Crystal record: Ce3Ni2O6 (I4/mmm)

This crystal was derived from La3Ni2O6 (I4/mmm) by replacing La by Ce.

Method
Our DFT code relaxed the cell in PBEsol, with our DFT code's soft PAW datasets, plane waves to 420 eV, Gaussian smearing of 0.1 eV. That geometry also served for the hybrid HSE06 (our DFT code).

Computing times, on virtual CPUs of a shared AMD EPYC server
Method | k-points | One run
PBEsol (our DFT code) | 7×7×7 | 2.2 min on 2 CPUs
r2SCAN-L (VASP) | 7×7×7 | not given
r2SCAN (our DFT code) | 7×7×7 | 2 min on 2 CPUs
HSE06 (our DFT code) | 7×7×7 | 6 min on 16 CPUs
One run is the wall time to compute the 11-atom cell from scratch, at fixed geometry with those k-points, plus any analysis of its bands, orbitals and charges, which differs between methods.

PBEsol: Without U the 4f levels lie too near the Fermi level. HSE06 tends to make a metal's bands too wide and its moments too large, so a GGA is often nearer to measurement. The spins were started parallel, and another order may lie lower.

Properties
Property | Method and value
Formation energy (eV/atom) | PBEsol gives −2.567
Spin moment per atom (μB) | PBEsol gives 0.18, HSE06 gives 0.36
Volume per atom (Å³) | PBEsol gives 12.35

It has no band gap in PBEsol, and the states at the Fermi level are mainly Ce f. It has none in HSE06 either. With 10×10×10 k-points in place of 7×7×7, PBEsol gives a spin moment per atom of 0.14 μB.

Stability
At 0 K, the machine-learned potential PET-OMat-S finds it unstable, with imaginary vibration in a supercell of 44 atoms (down to 68i cm⁻¹).

Structure
The crystal is tetragonal (I4/mmm). Its primitive cell in JSON:
{"lattice_angstrom": [[0.0, -3.8545, 0.0], [-3.8545, 0.0, 0.0], [1.9272, -1.9272, -9.1446]], "species": ["O", "O", "O", "O", "O", "O", "Ni", "Ni", "Ce", "Ce", "Ce"], "fractional": [[0.75, 0.75, 0.5], [0.25, 0.25, 0.5], [0.5865, 0.9135, 0.827], [0.4135, 0.0865, 0.173], [0.0865, 0.4135, 0.827], [0.9135, 0.5865, 0.173], [0.4217, 0.5783, 0.1567], [0.5783, 0.4217, 0.8433], [0.0, 0.0, 0.0], [0.1805, 0.8195, 0.639], [0.8195, 0.1805, 0.361]]}